Relaxed structures: NbMo5

In NbMo5, every Nb atom was replaced by Ti or W. Each began in the structure of NbMo5, and the atoms and the lattice relaxed within its symmetry.

NbMo5 (P-3m1), relaxed in PBEsol (our DFT code):
{"group": "P-3m1", "cell": {"a": 4.457, "c": 5.453}, "sites": [["Mo", "1b", 0, 0, 0.5], ["Mo", "2d", "1/3", "2/3", 0.3336], ["Mo", "2d", "1/3", "2/3", 0.8309], ["Nb", "1a", 0, 0, 0]]}

NbMo5 (P-3m1), relaxed in TM (VASP):
{"group": "P-3m1", "cell": {"a": 4.482, "c": 5.485}, "sites": [["Mo", "1b", 0, 0, 0.5], ["Mo", "2d", "1/3", "2/3", 0.3334], ["Mo", "2d", "1/3", "2/3", 0.8308], ["Nb", "1a", 0, 0, 0]]}

TiMo5 (P-3m1), relaxed in r2SCAN (our DFT code):
{"group": "P-3m1", "cell": {"a": 4.456, "c": 5.436}, "sites": [["Mo", "1b", 0, 0, 0.5], ["Mo", "2d", "1/3", "2/3", 0.329], ["Mo", "2d", "1/3", "2/3", 0.8311], ["Ti", "1a", 0, 0, 0]]}

TiMo5 (P-3m1), relaxed in PBEsol (our DFT code):
{"group": "P-3m1", "cell": {"a": 4.423, "c": 5.401}, "sites": [["Mo", "1b", 0, 0, 0.5], ["Mo", "2d", "1/3", "2/3", 0.3296], ["Mo", "2d", "1/3", "2/3", 0.8317], ["Ti", "1a", 0, 0, 0]]}

TiMo5 (P-3m1), relaxed in TM (VASP):
{"group": "P-3m1", "cell": {"a": 4.451, "c": 5.433}, "sites": [["Mo", "1b", 0, 0, 0.5], ["Mo", "2d", "1/3", "2/3", 0.3295], ["Mo", "2d", "1/3", "2/3", 0.8314], ["Ti", "1a", 0, 0, 0]]}

WMo5 (P-3m1), relaxed in r2SCAN (our DFT code):
{"group": "P-3m1", "cell": {"a": 4.46, "c": 5.467}, "sites": [["Mo", "1b", 0, 0, 0.5], ["Mo", "2d", "1/3", "2/3", 0.3326], ["Mo", "2d", "1/3", "2/3", 0.8329], ["W", "1a", 0, 0, 0]]}

WMo5 (P-3m1), relaxed in PBEsol (our DFT code):
{"group": "P-3m1", "cell": {"a": 4.431, "c": 5.432}, "sites": [["Mo", "1b", 0, 0, 0.5], ["Mo", "2d", "1/3", "2/3", 0.3328], ["Mo", "2d", "1/3", "2/3", 0.8328], ["W", "1a", 0, 0, 0]]}

WMo5 (P-3m1), relaxed in TM (VASP):
{"group": "P-3m1", "cell": {"a": 4.457, "c": 5.461}, "sites": [["Mo", "1b", 0, 0, 0.5], ["Mo", "2d", "1/3", "2/3", 0.3326], ["Mo", "2d", "1/3", "2/3", 0.8328], ["W", "1a", 0, 0, 0]]}
